Computed properties of Pb3CaTe4 (Cmmm)

This crystal was modelled from Pb3CdTe4 (Cmmm; itself made from PbTe by substitution) by replacing Cd by Ca.

How was it computed?
Structure relaxed by PBEsol in our DFT code. Also run on that structure: G0W0@r2SCAN (VASP) and the hybrid HSE12s+SOC (our DFT code). Relaxed separately: the machine-learned potential PET-MAD-S 1.6.

Computing times, on virtual CPUs of a shared AMD EPYC server
Method | k-points | One run
PBEsol (our DFT code) | 3×3×5 | 22 s on 1 CPU
r2SCAN (our DFT code) | 3×3×5 | 39 s on 1 CPU
HSE06 (VASP) | 2×2×3 | not given
HSE12s+SOC (our DFT code) | 2×2×3 | 3.7 min on 2 CPUs
G0W0@r2SCAN (VASP) | 2×2×4 | not given
evGW0@r2SCAN (VASP) | 2×2×4 | not given
PET-MAD-S 1.6 | n/a | under 1 s on 1 CPU
One run is the wall time to compute the 8-atom cell from scratch, at fixed geometry with those k-points, plus any analysis of its bands, orbitals and charges, which differs between methods.

The G0W0@r2SCAN gap is rough, as its basis and k-mesh aren't fully converged. HSE12s is a refit of the screened hybrid HSE06, with more exact exchange of half the range.

Where are the atoms?
The crystal is orthorhombic, Cmmm (No. 65), with a = 9.086 Å, b = 12.844 Å, c = 4.532 Å. Its sites are Ca 2d (0, 0, 1/2); Te 4g (0.245, 0, 0), 4j (0, 0.2473, 1/2); Pb 4e (1/4, 1/4, 0), 2c (0, 1/2, 1/2). Ca has 6 Te at 3.17 to 3.18 Å.

What is known of its stability?
At 0 K, PBEsol finds no imaginary vibration at the zone centre.

What does the calculation predict?
Band gap (eV): PBEsol gives 0.86, G0W0@r2SCAN gives 1.33, HSE12s+SOC gives 0.19
Formation energy (eV/atom): PBEsol gives −0.682, PET-MAD-S 1.6 gives −0.859
Volume per atom (Å³): PBEsol gives 33.05, PET-MAD-S 1.6 gives 34.46
Bulk modulus (GPa): PBEsol gives 44, PET-MAD-S 1.6 gives 39
Shear modulus (GPa): PBEsol gives 25, PET-MAD-S 1.6 gives 21
Debye temperature from elasticity (K): PBEsol gives 188, PET-MAD-S 1.6 gives 177

In PBEsol the gap is nearly direct; the valence edge is mainly Te p and Pb s; the conduction edge is mainly Pb p. The self-consistent evGW0@r2SCAN in the program VASP gives a band gap of 1.29 eV. The tight-binding model GFN1-xTB disagrees on the bulk modulus, giving 86 GPa.